Relaxed structures: MgCdSn2O6

A uniaxial stress strained MgCdSn2O6 along [1-100]. Positive strain is tensile. The atoms and the rest of the lattice relaxed, so that the only stress is the imposed one.

MgCdSn2O6 (R3), -1% uniaxial strain along [1-100], relaxed in PBEsol (VASP):
10
Lattice="-1.5368 2.7099 -4.8207 3.091 0.0002 -4.8261 -1.5369 -2.7096 -4.8205" pbc="T T T"
Sn 0.021 -0.002 -12.316
Mg 0.006 -0.002 -9.305
O -0.105 -1.858 -8.353
O 1.646 0.834 -8.35
O -1.518 1.03 -8.347
O 1.739 -1.165 -6.038
O -1.844 -0.945 -6.033
O 0.133 2.1 -6.033
Cd 0.013 0.01 -5.348
Sn -0.004 0 -2.212

MgCdSn2O6 (R3), +1% uniaxial strain along [1-100], relaxed in PBEsol (VASP):
10
Lattice="-1.5801 2.6872 -4.7985 3.1412 -0.0006 -4.7926 -1.5801 -2.6883 -4.7992" pbc="T T T"
Sn -0.022 0.001 -12.253
Mg -0.007 0.001 -9.248
O -0.122 -1.843 -8.302
O 1.671 0.82 -8.304
O -1.576 1.016 -8.309
O 1.757 -1.146 -5.998
O -1.906 -0.929 -6.004
O 0.118 2.082 -6.004
Cd -0.013 -0.01 -5.332
Sn 0.003 0 -2.197

MgCdSn2O6 (R3), +2% uniaxial strain along [1-100], relaxed in PBEsol (VASP):
10
Lattice="-1.6027 2.6751 -4.7892 3.1653 -0.0014 -4.7767 -1.6028 -2.678 -4.7908" pbc="T T T"
Sn -0.046 0.001 -12.225
Mg -0.014 0.002 -9.222
O -0.132 -1.835 -8.279
O 1.683 0.813 -8.284
O -1.606 1.008 -8.293
O 1.765 -1.138 -5.98
O -1.937 -0.923 -5.993
O 0.108 2.071 -5.992
Cd -0.028 -0.021 -5.326
Sn 0.006 -0.001 -2.191

MgCdSn2O6 (R3), +2% uniaxial strain along [1-100], other dimensions held, relaxed in PBEsol (VASP):
10
Lattice="-1.5893 2.6989 -4.809 3.1787 0 -4.809 -1.5893 -2.6989 -4.809" pbc="T T T"
Sn -0.008 0.004 -12.28
Mg 0.007 0.003 -9.265
O -0.112 -1.853 -8.319
O 1.704 0.829 -8.327
O -1.588 1.022 -8.325
O 1.782 -1.146 -6.021
O -1.914 -0.932 -6.02
O 0.128 2.088 -6.026
Cd -0.007 -0.013 -5.348
Sn 0.008 0 -2.204
